Relaxed structures: Hg6SSe2Te3

One point defect at a time was put into Hg6SSe2Te3: Te vacancy (site 1 of 3); Se-on-Te antisite (site 1 of 3). The perfect cell has 36 atoms. Its lattice was held, and the atoms relaxed.

Hg6SSe2Te3 (P1), relaxed in PBEsol:
36
Lattice="-2.0399 4.4509 8.6635 -9.6223 6.6764 0.0158 -9.6223 -6.6764 0.0158" pbc="T T T"
S -8.042 -4.452 0.293
S -8.042 -0.001 0.293
S -8.042 4.45 0.293
Hg -13.159 -0.001 1.366
Hg -3.537 2.225 1.35
Hg -13.159 4.45 1.366
Te -1.912 -0.001 1.744
Te -11.534 -2.226 1.76
Te -11.534 2.225 1.76
Hg -7.223 0 2.719
Hg -16.845 2.226 2.735
Hg -7.223 4.451 2.719
Te -5.588 2.226 3.239
Te -15.21 0 3.254
Te -15.21 4.451 3.254
Hg -10.841 -2.225 4.465
Hg -10.841 2.226 4.465
Hg -10.841 6.677 4.465
Te -9.171 0.001 4.744
Te -9.171 4.452 4.744
Te -18.793 2.226 4.759
Hg -14.196 0.001 5.889
Hg -4.574 2.226 5.873
Hg -14.196 4.452 5.889
Se -12.736 -2.225 6.289
Se -12.736 2.226 6.289
Se -12.736 6.677 6.289
Hg -8.081 0 7.323
Hg -17.703 2.225 7.339
Hg -8.081 4.451 7.323
Se -6.629 2.225 7.592
Se -16.251 4.451 7.608
Se -6.629 6.676 7.592
Hg -11.395 2.225 8.642
Hg -11.395 6.676 8.642
Hg -21.018 4.45 8.658

A neutral Te vacancy (site 1 of 3) in Hg6SSe2Te3 (P1), 36-atom cell, relaxed in PBEsol:
35
Lattice="-2.0399 4.4509 8.6635 -9.6223 6.6764 0.0158 -9.6223 -6.6764 0.0158" pbc="T T T"
S -8.089 -4.434 0.297
S -8.049 -0.04 0.295
S -8.026 4.477 0.325
Hg -3.559 2.164 1.332
Te -11.758 -2 1.657
Hg -12.884 0.793 1.691
Hg -12.897 3.776 1.737
Te -11.649 6.454 1.789
Hg -7.238 0.037 2.755
Hg -16.838 2.22 2.752
Hg -7.249 4.373 2.794
Te -15.215 -0.023 3.216
Te -5.534 2.204 3.335
Te -15.218 4.456 3.317
Hg -11.254 2.246 3.71
Hg -10.805 -2.223 4.286
Hg -10.718 6.656 4.44
Te -9.35 0.171 4.635
Te -9.3 4.237 4.717
Te -18.773 2.266 4.831
Hg -14.214 0.039 5.857
Hg -4.54 2.238 6.038
Hg -14.29 4.36 5.997
Se -12.685 2.226 6.139
Se -12.699 -2.198 6.221
Se -12.707 6.634 6.29
Hg -8.131 0.072 7.2
Hg -8.039 4.28 7.341
Hg -17.581 2.365 7.45
Se -6.672 6.637 7.559
Se -6.513 2.121 7.857
Se -16.185 4.624 7.852
Hg -10.969 6.687 8.266
Hg -11.573 2.143 8.635
Hg -11.538 -2.148 8.652

A neutral Se-on-Te antisite (site 1 of 3) in Hg6SSe2Te3 (P1), 36-atom cell, relaxed in PBEsol:
36
Lattice="-2.0399 4.4509 8.6635 -9.6223 6.6764 0.0158 -9.6223 -6.6764 0.0158" pbc="T T T"
Hg -9.427 2.226 0.025
S -8.051 -4.449 0.283
S -8.075 0.01 0.305
S -8.073 4.439 0.316
Hg -3.525 2.21 1.345
Hg -13.081 0.105 1.386
Hg -13.073 4.358 1.395
Te -11.545 -2.205 1.737
Se -11.524 2.227 1.745
Te -1.909 -0.024 1.78
Hg -7.193 -0.022 2.714
Hg -16.864 2.225 2.728
Hg -7.195 4.474 2.726
Te -15.179 0.027 3.24
Te -5.583 2.225 3.238
Te -15.181 4.425 3.24
Hg -10.847 2.23 4.324
Hg -10.845 -2.235 4.447
Hg -10.838 6.681 4.521
Te -9.18 0.006 4.708
Te -9.17 4.44 4.734
Te -18.783 2.231 4.783
Hg -14.204 0.014 5.894
Hg -4.592 2.234 5.88
Hg -14.222 4.43 5.894
Se -12.706 2.227 6.221
Se -12.738 -2.22 6.282
Se -12.764 6.672 6.319
Hg -8.094 0.014 7.293
Hg -8.106 4.427 7.339
Hg -17.706 2.237 7.386
Se -6.618 2.216 7.634
Se -16.248 4.472 7.64
Se -6.642 6.666 7.592
Hg -11.416 2.222 8.605
Hg -21.037 4.454 8.665
